Computed properties of Y2PbSnO6 (R-3)

Y2PbSnO6 was modelled from La2PbSnO6 (R-3; itself made from LaAlO3 by substitution) by replacing La by Y.

VASP relaxed the cell in PBEsol, with PBE PAW potentials (O, Y_sv, Sn_d, Pb_d), a 520 eV cutoff, Gaussian smearing of 0.02 eV. That geometry also served for the hybrid HSEsol (VASP). A copy was also relaxed with the machine-learned potential MACE-MPA-0.

Computing times, on virtual CPUs of a shared server
Method | k-points | One run
PBEsol (VASP) | 5×5×5 | 2.6 min on 2 CPUs
LAK (VASP) | 5×5×5 | 7.9 min on 1 CPU
HSEsol (VASP) | 3×3×3 | 15 min on 2 CPUs
MACE-MPA-0 | n/a | under 1 s on 1 CPU
One run is the wall time to compute the 10-atom cell from scratch, at fixed geometry with those k-points, plus any analysis of its bands, orbitals and charges, which differs between methods.

Spin-orbit coupling is left out of the properties listed below, though the crystal holds Pb.

Band gap (eV): PBEsol gives 3.19, HSEsol gives 4.32
Formation energy (eV/atom): PBEsol gives −2.500, MACE-MPA-0 gives −2.528
Volume per atom (Å³): PBEsol gives 15.27, MACE-MPA-0 gives 15.97
Bulk modulus (GPa): MACE-MPA-0 gives 105
Highest TO phonon at Γ (cm⁻¹): MACE-MPA-0 gives 595

In PBEsol the gap is indirect; the valence edge is mainly O p; the conduction edge is mainly Sn s, O p and Pb p.

At 0 K, local-orbital LDA in the program CP2K finds no imaginary vibration at the zone centre.

data_Y2PbSnO6
_symmetry_space_group_name_H-M 'R-3'
_symmetry_Int_Tables_number 148
_cell_length_a 5.939
_cell_length_b 5.939
_cell_length_c 14.994
_cell_angle_alpha 90
_cell_angle_beta 90
_cell_angle_gamma 120
loop_
_atom_site_label
_atom_site_fract_x
_atom_site_fract_y
_atom_site_fract_z
O1 0.2799 0.0167 0.0884
Sn1 0 0 0
Y1 0 0 0.2061
Pb1 0 0 0.5

Y has 6 O at 2.20 to 2.39 Å; Sn has 6 O at 2.09 Å; Pb has 6 O at 2.54 Å.